Relaxed structures: Ni

A uniaxial stress strained pure Ni along [111]. Positive strain is tensile. The atoms and the rest of the lattice relaxed, so that the only stress is the imposed one.

Ni (Fm-3m), spin-polarized, relaxed in r2SCAN (VASP):
{"group": "Fm-3m", "cell": {"a": 3.478}, "sites": [["Ni", "4a", 0, 0, 0]]}

Ni (Fm-3m), spin-polarized, relaxed in OFR2 (VASP):
{"group": "Fm-3m", "cell": {"a": 3.463}, "sites": [["Ni", "4a", 0, 0, 0]]}

Ni (Fm-3m), spin-polarized, relaxed in TPSS (VASP):
{"group": "Fm-3m", "cell": {"a": 3.475}, "sites": [["Ni", "4a", 0, 0, 0]]}

Ni (Fm-3m), spin-polarized, relaxed in vdW-DF-cx (SIESTA):
{"group": "Fm-3m", "cell": {"a": 3.48}, "sites": [["Ni", "4a", 0, 0, 0]]}

Ni (Fm-3m), -1.5% uniaxial strain along [111], spin-polarized, relaxed in r2SCAN (VASP):
{"group": "R-3m", "cell": {"a": 2.468, "c": 5.933}, "sites": [["Ni", "3a", 0, 0, 0]]}

Ni (Fm-3m), -1.5% uniaxial strain along [111], spin-polarized, relaxed in PBEsol (VASP):
{"group": "R-3m", "cell": {"a": 2.457, "c": 5.905}, "sites": [["Ni", "3a", 0, 0, 0]]}

Ni (Fm-3m), -1.5% uniaxial strain along [111], spin-polarized, relaxed in OFR2 (VASP):
{"group": "R-3m", "cell": {"a": 2.459, "c": 5.909}, "sites": [["Ni", "3a", 0, 0, 0]]}

Ni (Fm-3m), -1.5% uniaxial strain along [111], spin-polarized, relaxed in TPSS (VASP):
{"group": "R-3m", "cell": {"a": 2.466, "c": 5.929}, "sites": [["Ni", "3a", 0, 0, 0]]}

Ni (Fm-3m), -1.5% uniaxial strain along [111], spin-polarized, relaxed in vdW-DF-cx (SIESTA):
{"group": "R-3m", "cell": {"a": 2.468, "c": 5.938}, "sites": [["Ni", "3a", 0, 0, 0]]}

Ni (Fm-3m), -0.75% uniaxial strain along [111], spin-polarized, relaxed in r2SCAN (VASP):
{"group": "R-3m", "cell": {"a": 2.464, "c": 5.979}, "sites": [["Ni", "3a", 0, 0, 0]]}

Ni (Fm-3m), -0.75% uniaxial strain along [111], spin-polarized, relaxed in PBEsol (VASP):
{"group": "R-3m", "cell": {"a": 2.452, "c": 5.95}, "sites": [["Ni", "3a", 0, 0, 0]]}

Ni (Fm-3m), -0.75% uniaxial strain along [111], spin-polarized, relaxed in OFR2 (VASP):
{"group": "R-3m", "cell": {"a": 2.454, "c": 5.954}, "sites": [["Ni", "3a", 0, 0, 0]]}

Ni (Fm-3m), -0.75% uniaxial strain along [111], spin-polarized, relaxed in TPSS (VASP):
{"group": "R-3m", "cell": {"a": 2.461, "c": 5.974}, "sites": [["Ni", "3a", 0, 0, 0]]}

Ni (Fm-3m), -0.75% uniaxial strain along [111], spin-polarized, relaxed in vdW-DF-cx (SIESTA):
{"group": "R-3m", "cell": {"a": 2.465, "c": 5.984}, "sites": [["Ni", "3a", 0, 0, 0]]}

Ni (Fm-3m), +0.75% uniaxial strain along [111], spin-polarized, relaxed in r2SCAN (VASP):
{"group": "R-3m", "cell": {"a": 2.455, "c": 6.069}, "sites": [["Ni", "3a", 0, 0, 0]]}

Ni (Fm-3m), +0.75% uniaxial strain along [111], spin-polarized, relaxed in PBEsol (VASP):
{"group": "R-3m", "cell": {"a": 2.443, "c": 6.04}, "sites": [["Ni", "3a", 0, 0, 0]]}

Ni (Fm-3m), +0.75% uniaxial strain along [111], spin-polarized, relaxed in OFR2 (VASP):
{"group": "R-3m", "cell": {"a": 2.445, "c": 6.044}, "sites": [["Ni", "3a", 0, 0, 0]]}

Ni (Fm-3m), +0.75% uniaxial strain along [111], spin-polarized, relaxed in TPSS (VASP):
{"group": "R-3m", "cell": {"a": 2.453, "c": 6.064}, "sites": [["Ni", "3a", 0, 0, 0]]}

Ni (Fm-3m), +0.75% uniaxial strain along [111], spin-polarized, relaxed in vdW-DF-cx (SIESTA):
{"group": "R-3m", "cell": {"a": 2.457, "c": 6.074}, "sites": [["Ni", "3a", 0, 0, 0]]}

Ni (Fm-3m), +1.5% uniaxial strain along [111], spin-polarized, relaxed in r2SCAN (VASP):
{"group": "R-3m", "cell": {"a": 2.451, "c": 6.114}, "sites": [["Ni", "3a", 0, 0, 0]]}

Ni (Fm-3m), +1.5% uniaxial strain along [111], spin-polarized, relaxed in PBEsol (VASP):
{"group": "R-3m", "cell": {"a": 2.439, "c": 6.085}, "sites": [["Ni", "3a", 0, 0, 0]]}

Ni (Fm-3m), +1.5% uniaxial strain along [111], spin-polarized, relaxed in OFR2 (VASP):
{"group": "R-3m", "cell": {"a": 2.441, "c": 6.089}, "sites": [["Ni", "3a", 0, 0, 0]]}

Ni (Fm-3m), +1.5% uniaxial strain along [111], spin-polarized, relaxed in TPSS (VASP):
{"group": "R-3m", "cell": {"a": 2.449, "c": 6.11}, "sites": [["Ni", "3a", 0, 0, 0]]}

Ni (Fm-3m), +1.5% uniaxial strain along [111], spin-polarized, relaxed in vdW-DF-cx (SIESTA):
{"group": "R-3m", "cell": {"a": 2.452, "c": 6.119}, "sites": [["Ni", "3a", 0, 0, 0]]}

Ni (Fm-3m), +1.5% uniaxial strain along [111], other dimensions held, spin-polarized, relaxed in r2SCAN (VASP):
{"group": "R-3m", "cell": {"a": 2.459, "c": 6.114}, "sites": [["Ni", "3a", 0, 0, 0]]}

Ni (Fm-3m), +1.5% uniaxial strain along [111], other dimensions held, spin-polarized, relaxed in PBEsol (VASP):
{"group": "R-3m", "cell": {"a": 2.448, "c": 6.085}, "sites": [["Ni", "3a", 0, 0, 0]]}

Ni (Fm-3m), +1.5% uniaxial strain along [111], other dimensions held, spin-polarized, relaxed in OFR2 (VASP):
{"group": "R-3m", "cell": {"a": 2.449, "c": 6.089}, "sites": [["Ni", "3a", 0, 0, 0]]}

Ni (Fm-3m), +1.5% uniaxial strain along [111], other dimensions held, spin-polarized, relaxed in TPSS (VASP):
{"group": "R-3m", "cell": {"a": 2.457, "c": 6.11}, "sites": [["Ni", "3a", 0, 0, 0]]}

Ni (Fm-3m), +1.5% uniaxial strain along [111], other dimensions held, spin-polarized, relaxed in vdW-DF-cx (SIESTA):
{"group": "R-3m", "cell": {"a": 2.461, "c": 6.119}, "sites": [["Ni", "3a", 0, 0, 0]]}
